Relaxed structures: Ru2CoAl2

Films of Ru2CoAl2 with (001) faces were cut to different thicknesses. Each has the bulk's composition, and bare surfaces. Indices refer to the conventional cell of the ordered crystal (I4/mmm). The in-plane lattice was held at the bulk's, and all atoms relaxed.

Ru2CoAl2 (I4/mmm), spin-polarized, relaxed in LDA (our DFT code):
{"group": "I4/mmm", "cell": {"a": 3.03, "c": 13.886}, "sites": [["Al", "4e", 0, 0, 0.1923], ["Co", "2a", 0, 0, 0], ["Ru", "4e", 0, 0, 0.3968]]}

The (001) surface of Ru2CoAl2 (I4/mmm), 7.0 Å film, spin-polarized, relaxed in PBEsol (VASP):
5
Lattice="3.0536 0 0 0 3.0536 0 0 0 18.4056" pbc="T T F"
Al 1.527 1.527 6.566
Ru 0 0 7.769
Co 1.527 1.527 9.203
Ru 0 0 10.636
Al 1.527 1.527 11.84

The (001) surface of Ru2CoAl2 (I4/mmm), 7.0 Å film, spin-polarized, relaxed in LDA (our DFT code):
5
Lattice="3.03 0 0 0 3.03 0 0 0 18.4056" pbc="T T F"
Al 1.515 1.515 6.591
Ru 0 0 7.788
Co 1.515 1.515 9.203
Ru 0 0 10.618
Al 1.515 1.515 11.815

The (001) surface of Ru2CoAl2 (I4/mmm), 7.0 Å film, spin-polarized, relaxed in r2SCAN (our DFT code):
5
Lattice="3.0809 0 0 0 3.0809 0 0 0 18.4056" pbc="T T F"
Al 1.54 1.54 6.582
Ru 0 0 7.748
Co 1.54 1.54 9.203
Ru 0 0 10.658
Al 1.54 1.54 11.824

The (001) surface of Ru2CoAl2 (I4/mmm), 14.0 Å film, spin-polarized, relaxed in PBEsol (VASP):
10
Lattice="3.0536 0 0 0 3.0536 0 0 0 25.4281" pbc="T T F"
Al 1.527 1.527 6.58
Ru 0 0 7.776
Co 1.527 1.527 9.215
Ru 0 0 10.653
Al 1.527 1.527 11.91
Al 0 0 13.518
Ru 1.527 1.527 14.775
Co 0 0 16.213
Ru 1.527 1.527 17.652
Al 0 0 18.848

The (001) surface of Ru2CoAl2 (I4/mmm), 14.0 Å film, spin-polarized, relaxed in LDA (our DFT code):
10
Lattice="3.03 0 0 0 3.03 0 0 0 25.4281" pbc="T T F"
Al 1.515 1.515 6.642
Ru 0 0 7.829
Co 1.515 1.515 9.25
Ru 0 0 10.67
Al 1.515 1.515 11.917
Al 0 0 13.511
Ru 1.515 1.515 14.758
Co 0 0 16.178
Ru 1.515 1.515 17.599
Al 0 0 18.786

The (001) surface of Ru2CoAl2 (I4/mmm), 21.1 Å film, spin-polarized, relaxed in PBEsol (VASP):
15
Lattice="3.0536 0 0 0 3.0536 0 0 0 32.4505" pbc="T T F"
Al 1.527 1.527 6.581
Ru 0 0 7.778
Co 1.527 1.527 9.217
Ru 0 0 10.656
Al 1.527 1.527 11.911
Al 0 0 13.522
Ru 1.527 1.527 14.776
Co 0 0 16.225
Ru 1.527 1.527 17.675
Al 0 0 18.928
Al 1.527 1.527 20.54
Ru 0 0 21.795
Co 1.527 1.527 23.234
Ru 0 0 24.672
Al 1.527 1.527 25.869

The (001) surface of Ru2CoAl2 (I4/mmm), 21.1 Å film, spin-polarized, relaxed in LDA (our DFT code):
15
Lattice="3.03 0 0 0 3.03 0 0 0 32.4505" pbc="T T F"
Al 1.515 1.515 6.68
Ru 0 0 7.868
Co 1.515 1.515 9.289
Ru 0 0 10.711
Al 1.515 1.515 11.953
Al 0 0 13.552
Ru 1.515 1.515 14.793
Co 0 0 16.225
Ru 1.515 1.515 17.658
Al 0 0 18.899
Al 1.515 1.515 20.497
Ru 0 0 21.739
Co 1.515 1.515 23.162
Ru 0 0 24.583
Al 1.515 1.515 25.77

The (001) surface of Ru2CoAl2 (I4/mmm), 21.1 Å film, spin-polarized, relaxed in r2SCAN (our DFT code):
15
Lattice="3.0809 0 0 0 3.0809 0 0 0 32.4505" pbc="T T F"
Al 1.54 1.54 6.566
Ru 0 0 7.731
Co 1.54 1.54 9.191
Ru 0 0 10.647
Al 1.54 1.54 11.878
Al 0 0 13.467
Ru 1.54 1.54 14.757
Co 0 0 16.225
Ru 1.54 1.54 17.694
Al 0 0 18.984
Al 1.54 1.54 20.573
Ru 0 0 21.803
Co 1.54 1.54 23.26
Ru 0 0 24.72
Al 1.54 1.54 25.885
